SnGeS2 (P1)

SnGeS2 was modelled from SnGeS2 (Pmn21; itself made from SnS by substitution) by rearranging the Ge and Sn atoms into a pattern of space group P1.

Structure relaxed by rev-vdW-DF2 in the program VASP. Also run on that structure: the hybrid HSE06 (VASP) and r2SCAN+rVV10 (VASP).

Computing times, on virtual CPUs of a shared server
Method | k-points | One run
rev-vdW-DF2 (VASP) | 5×5×3 | 3.3 min on 16 CPUs
r2SCAN+rVV10 (VASP) | 5×5×3 | 5.2 min on 4 CPUs
HSE06 (VASP) | 3×3×2 | 13 min on 16 CPUs
One run is the wall time to compute the 16-atom cell from scratch, at fixed geometry with those k-points, plus any analysis of its bands, orbitals and charges, which differs between methods.

The HSE06 k-mesh misses a band edge, which was reached by a step of 0.24 eV along the rev-vdW-DF2 bands. The formation energy's elemental references include the S8 molecule.

The crystal is triclinic (P1). Its primitive cell in POSCAR format:
SnGeS2
1.0
-4.3199 -3.8619 0.016
-4.3145 3.8559 -0.011
0.0063 0.0379 -10.9353
S Ge Sn
8 4 4
Direct
0.979 0.9809 0.5957
0.4767 0.4799 0.6039
0.2432 0.7414 0.9006
0.7453 0.2413 0.894
0.4945 0.9796 0.3953
0.9732 0.5025 0.395
0.7434 0.7583 0.0945
0.2662 0.2365 0.0945
0.8082 0.81 0.8778
0.3141 0.3074 0.8763
0.3182 0.8104 0.1183
0.9201 0.9284 0.3775
0.8067 0.2908 0.1368
0.438 0.9388 0.6364
0.9344 0.4376 0.639
0.4329 0.4503 0.3644

Property | Method and value
Band gap (eV) | rev-vdW-DF2 gives 0.92, HSE06 gives 1.46, r2SCAN+rVV10 gives 1.06
Formation energy (eV/atom) | rev-vdW-DF2 gives −0.493
Volume per atom (Å³) | rev-vdW-DF2 gives 22.77
Harmonic-mean electron mass (m_e) | r2SCAN+rVV10 gives 0.246

In rev-vdW-DF2 the gap is indirect; the valence edge is mainly S p and Sn s. Local-orbital vdW-DF-C09 in the program SIESTA disagrees on the formation energy, giving −0.654 eV/atom.